Crystal record: Sr2Sb2O2Se3 (C2/m)

Sr2Sb2O2Se3 was modelled from Ca2Sb2O2Se3 (C2/m; itself a constructed crystal) by replacing Ca by Sr.

r2SCAN: meta-GGA DFT (VASP), gave the structure
HSE06: hybrid DFT (VASP), at the r2SCAN geometry
PBEsol: plane-wave DFT (VASP), relaxed for itself
OFR2: meta-GGA DFT (VASP), relaxed for itself

Computing times, on virtual CPUs of a shared Intel Xeon server
Method | k-points | One run
r2SCAN (VASP) | 6×6×6 | 2.4 min on 6 CPUs
PBEsol (VASP) | 6×6×6 | 3.1 min on 2 CPUs
OFR2 (VASP) | 6×6×6 | 2.3 min on 4 CPUs
HSE06 (VASP) | 4×4×4 | 13 min on 16 CPUs
One run is the wall time to compute the 9-atom cell from scratch, at fixed geometry with those k-points, plus any analysis of its bands, orbitals and charges, which differs between methods.

Spin-orbit coupling is left out of the properties listed below, though the crystal holds Sb. Optical values are for the mean permittivity over polarisations, from direct transitions, broadened by 0.1 eV or more, and lack excitons, local fields and phonons. They have a k-mesh of their own (8×8×8), which can leave them a few per cent off. For HSE06 they come from the transitions of r2SCAN, all moved by the difference between the direct gaps, which can jump by a few tenths of an eV where that gap changes its k-point or its bands. The onset of absorption is not the band gap. In tests on known crystals, it was typically 23% too low in PBEsol and 8% too low in r2SCAN, but 9% too high with the hybrid HSE06. In tests on known crystals, the index and extinction at 193 nm were typically 0.1 off, and at times 0.6. A method whose gap is too narrow can find absorption in a crystal that is really transparent at that wavelength. OFR2 is an orbital-free form of r2SCAN, made for metals, which takes the density's Laplacian in place of the kinetic energy density. OFR2 typically makes a semiconductor's gap 1.0 eV too narrow.

Property | r2SCAN | HSE06 | PBEsol | OFR2
Band gap (eV) | 0.93 | 1.17 | 0.58 | 0.74
Formation energy (eV/atom) | −1.696 | n/a | −1.559 | −1.584
Volume per atom (Å³) | 23.98 | n/a | 23.17 | 23.24
Onset of strong absorption (10 per μm), in eV | 1.68 | 1.85 | 1.46 | n/a
Reflectance at 589 nm (%) | 41.5 | 39.7 | 45.2 | n/a
Refractive index at 589 nm | 4.09 | 4.19 | 4.02 | n/a
Extinction coefficient at 193 nm | 1.34 | 1.30 | 1.55 | n/a
Harmonic-mean electron mass (m_e) | 0.307 | n/a | 0.287 | 0.310
Harmonic-mean hole mass (m_e) | 0.36 | n/a | 0.31 | 0.33

In r2SCAN the gap is indirect; the valence edge is mainly Se p.

A sample of this composition has been made, with a cell that fits P21/c (Panella et al., 2016).

The crystal is monoclinic, C2/m (No. 12), with a = 13.401 Å, b = 4.035 Å, c = 9.574 Å, β = 123.5°. Its sites are O 4i (0.3138, 0, 0.655); Sr 4i (0.1018, 0, 0.394); Se 2a (0, 0, 0), 4i (0.3684, 0, 0.296); Sb 4i (0.6913, 0, 0.144). Sr has 3 O at 2.48 to 2.54 and 1 Se at 3.22 Å; Sb has 1 O at 1.96 and 4 Se at 2.83 to 2.94 Å.